Monoclinic Al2Ge2O7 from first principles

The starting structure is a calculated one from the Alexandria database (agm005570595).

VASP relaxed the cell in r2SCAN, with PBE PAW potentials (O, Al, Ge_d), a 520 eV cutoff, Gaussian smearing of 0.02 eV. That geometry also served for the hybrid HSE06 (VASP). A copy was also relaxed with PBEsol (Quantum ESPRESSO).

Computing times, on virtual CPUs of a shared Intel Xeon server
Method | k-points | One run
r2SCAN (VASP) | 5×3×5 | not given
r2SCAN (GPAW) | 5×3×5 | 21 min on 8 CPUs
PBEsol (Quantum ESPRESSO) | 5×3×5 | not given
TASK (VASP) | 5×3×5 | not given
HSEsol (VASP) | 3×2×3 | not given
HSE06 (VASP) | 3×2×3 | not given
One run is the wall time to compute the 22-atom cell from scratch, at fixed geometry with those k-points, plus any analysis of its bands, orbitals and charges, which differs between methods. Semilocal runs correct the energies, forces and stresses of HSE06 (VASP) for a coarse k-mesh, and a single run's time leaves them out.

The HSE06 k-mesh is coarse, which can put its gap about 0.05 eV off.

data_Al2Ge2O7
_symmetry_space_group_name_H-M 'P21/c'
_symmetry_Int_Tables_number 14
_cell_length_a 4.978
_cell_length_b 9.612
_cell_length_c 5.399
_cell_angle_alpha 90
_cell_angle_beta 104.47
_cell_angle_gamma 90
loop_
_atom_site_label
_atom_site_fract_x
_atom_site_fract_y
_atom_site_fract_z
O1 0 0 0
O2 0.1025 0.7803 0.3306
O3 0.307 0.5093 0.1433
O4 0.4306 0.2884 0.4972
Al1 0.3356 0.6912 0.1622
Ge1 0.161 0.3981 0.3194

Al has 5 O at 1.75 to 1.92 Å; Ge has 4 O at 1.71 to 1.79 Å.

Property | Method and value
Band gap (eV) | r2SCAN gives 4.19, HSE06 gives 5.42, PBEsol gives 3.41
Formation energy (eV/atom) | r2SCAN gives −2.475, PBEsol gives −2.287
Volume per atom (Å³) | r2SCAN gives 11.37, PBEsol gives 11.45
Harmonic-mean electron mass (m_e) | r2SCAN gives 0.392, PBEsol gives 0.374

In r2SCAN the gap is direct; the valence edge is mainly O p; the conduction edge is mainly O s and Ge s.

A sample of this composition has been made, with a cell that fits C2/c (Agafonov et al., 1986).

At 0 K, the machine-learned potential MACE-MPA-0 finds no imaginary vibration at the zone centre.